Orthorhombic ErNiGe from first principles

The starting structure is Materials Project mp-20676.

Method
VASP relaxed the atoms and the lattice in PBE, with PBE PAW potentials (Ni_pv, Ge_d, Er_3), a 520 eV cutoff, Gaussian smearing of 0.1 eV and 4×6×4 k-points along the computed cell's own vectors. The spins are collinear and spin–orbit coupling is left out, so no moment has an orbital part. An atom's moment is the part within a sphere round it, so the atoms' moments needn't add up to the cell's.

Computing times, on virtual CPUs of a shared Intel Xeon server
Method | k-points | Work | Runs | Total CPU time
PBE (VASP) | 4×6×4 | 1 cell of 12 atoms, relaxed | 5 | 8.3 h
A total includes any relaxation, mostly from another method's geometry, and further runs for band edges, spin states, other properties or references, whose cells and meshes can differ.

The 4f electrons of Er are frozen in the core, as in Er³⁺, so no computed moment includes theirs. By Hund's rules the free ion has 9 μB, from spin and orbit together, and a crystal's field can lower that. The PBE formation energy is against the pure elements, each relaxed by the same method, and has no fitted corrections. In a test on known compounds, such values lay typically 0.05 eV per atom from measured enthalpies, and over 0.18 in one case of ten. It doesn't show whether the crystal is stable against other compounds.

Structure
The crystal is orthorhombic, Pnma (No. 62), with a = 6.842 Å, b = 4.210 Å, c = 7.230 Å. These and the sites are of the conventional cell, and the computed one has 12 atoms.

Element | Site | Position | Spin moment in PBE, without the 4f electrons of Er (μB)
Ni | 4c | 0.1936, 1/4, 0.9184 | 0.00
Ge | 4c | 0.1969, 3/4, 0.0891 | 0.00
Er | 4c | 0.4917, 1/4, 0.2063 | 0.00

Results
Net spin moment of the 12-atom cell, without the 4f electrons of Er: PBE gives 0.00 μB
Formation energy: PBE gives −0.810 eV/atom
Volume: PBE gives 17.35 Å³ per atom

In PBE the state given has no atom with a moment of 0.1 μB or more, and no gap or one of under 0.1 eV. Its spins started with sizes of 1.5 μB on Ni. The crystal was first relaxed from a start with parallel spins, and two other patterns of signs were then tried at that geometry. Both ended with much the same moments as the first. An order that wasn't tried may lie lower. The relaxation kept the symmetry of the atoms and their starting spins. Any distortions of under 0.02 Å were then averaged out.